Relaxed structures: NbSnS4

In a sheet of NbSnS4, every S atom was replaced by Se or Te. Each began in the structure of NbSnS4, and the atoms and the in-plane lattice relaxed within its symmetry.

A sheet of NbSnSe4, unstable to distortion according to a learned potential, relaxed in PBE (GPAW):
6
Lattice="3.668 0 0 0 6.7839 0 0 0 16.0783" pbc="T T F"
Se 1.834 1.061 6.482
Se 0 4.709 6.466
Nb 0 0 8.039
Sn 1.834 3.392 8.039
Se 0 2.075 9.612
Se 1.834 5.723 9.597

A sheet of NbSnTe4, relaxed in PBE (GPAW):
6
Lattice="3.7579 0 0 0 7.4143 0 0 0 16.3423" pbc="T T F"
Te 1.879 1.199 6.446
Te 0 5.234 6.416
Nb 0 0 8.171
Sn 1.879 3.707 8.171
Te 0 2.181 9.927
Te 1.879 6.215 9.897

A sheet of NbSnSe4, held on the lattice of NbSnS4, relaxed in PBE (GPAW):
6
Lattice="3.5567 0 0 0 6.4886 0 0 0 15.8938" pbc="T T F"
Se 1.778 1.028 6.338
Se 0 4.483 6.31
Nb 0 0 7.947
Sn 1.778 3.244 7.947
Se 0 2.005 9.583
Se 1.778 5.461 9.556
